Relaxed structures: WMo3S8

Biaxial strain was applied to WMo3S8 in the (0001) plane. Positive strain is tensile. The atoms and the rest of the lattice relaxed, so that the only stress is the imposed one.

WMo3S8 (P-6m2), -1% biaxial strain in the (0001) plane, relaxed in PBE+D3(BJ) (VASP):
{"group": "P-6m2", "cell": {"a": 3.118, "c": 24.251}, "sites": [["Mo", "1f", "2/3", "1/3", 0.5], ["Mo", "2h", "1/3", "2/3", 0.2503], ["S", "2h", "1/3", "2/3", 0.0655], ["S", "2h", "1/3", "2/3", 0.435], ["S", "2i", "2/3", "1/3", 0.1853], ["S", "2i", "2/3", "1/3", 0.3153], ["W", "1e", "2/3", "1/3", 0]]}

WMo3S8 (P-6m2), -0.5% biaxial strain in the (0001) plane, relaxed in PBE+D3(BJ) (VASP):
{"group": "P-6m2", "cell": {"a": 3.134, "c": 24.21}, "sites": [["Mo", "1f", "2/3", "1/3", 0.5], ["Mo", "2h", "1/3", "2/3", 0.2503], ["S", "2h", "1/3", "2/3", 0.0654], ["S", "2h", "1/3", "2/3", 0.4351], ["S", "2i", "2/3", "1/3", 0.1855], ["S", "2i", "2/3", "1/3", 0.3152], ["W", "1e", "2/3", "1/3", 0]]}

WMo3S8 (P-6m2), +0.5% biaxial strain in the (0001) plane, relaxed in PBE+D3(BJ) (VASP):
{"group": "P-6m2", "cell": {"a": 3.165, "c": 24.128}, "sites": [["Mo", "1f", "2/3", "1/3", 0.5], ["Mo", "2h", "1/3", "2/3", 0.2503], ["S", "2h", "1/3", "2/3", 0.0651], ["S", "2h", "1/3", "2/3", 0.4354], ["S", "2i", "2/3", "1/3", 0.1857], ["S", "2i", "2/3", "1/3", 0.3149], ["W", "1e", "2/3", "1/3", 0]]}

WMo3S8 (P-6m2), +1% biaxial strain in the (0001) plane, relaxed in PBE+D3(BJ) (VASP):
{"group": "P-6m2", "cell": {"a": 3.181, "c": 24.088}, "sites": [["Mo", "1f", "2/3", "1/3", 0.5], ["Mo", "2h", "1/3", "2/3", 0.2503], ["S", "2h", "1/3", "2/3", 0.065], ["S", "2h", "1/3", "2/3", 0.4355], ["S", "2i", "2/3", "1/3", 0.1858], ["S", "2i", "2/3", "1/3", 0.3148], ["W", "1e", "2/3", "1/3", 0]]}

WMo3S8 (P-6m2), +1% biaxial strain in the (0001) plane, other dimensions held, relaxed in PBE+D3(BJ) (VASP):
{"group": "P-6m2", "cell": {"a": 3.181, "c": 24.168}, "sites": [["Mo", "1f", "2/3", "1/3", 0.5], ["Mo", "2h", "1/3", "2/3", 0.2503], ["S", "2h", "1/3", "2/3", 0.0648], ["S", "2h", "1/3", "2/3", 0.4357], ["S", "2i", "2/3", "1/3", 0.186], ["S", "2i", "2/3", "1/3", 0.3146], ["W", "1e", "2/3", "1/3", 0]]}
